Relaxed structures: TaWS4

One point defect at a time was put into TaWS4: Ta vacancy; W vacancy. The perfect cell has 24 atoms. Its lattice was held, and the atoms relaxed.

A neutral Ta vacancy in TaWS4 (P-6m2), 24-atom cell, relaxed in PBE+D3(BJ) (VASP):
{"group": "P-6m2", "cell": {"a": 6.455, "c": 12.03}, "sites": [["S", "2g", 0, 0, 0.3715], ["S", "2i", "2/3", "1/3", 0.1284], ["S", "6n", 0.1692, 0.3384, 0.1324], ["S", "6n", 0.5002, 0.0004, 0.3715], ["Ta", "3j", 0.0126, 0.5063, 0], ["W", "1f", "2/3", "1/3", 0.5], ["W", "3k", 0.1667, 0.3334, 0.5]]}

A neutral W vacancy in TaWS4 (P-6m2), 24-atom cell, relaxed in PBE+D3(BJ) (VASP):
{"group": "P-6m2", "cell": {"a": 6.455, "c": 12.03}, "sites": [["S", "2g", 0, 0, 0.132], ["S", "2h", "1/3", "2/3", 0.3751], ["S", "6n", 0.0004, 0.5002, 0.1326], ["S", "6n", 0.3415, 0.1708, 0.3712], ["Ta", "1c", "1/3", "2/3", 0], ["Ta", "3j", 0.3345, 0.1672, 0], ["W", "3k", 0.5076, 0.0151, 0.5]]}
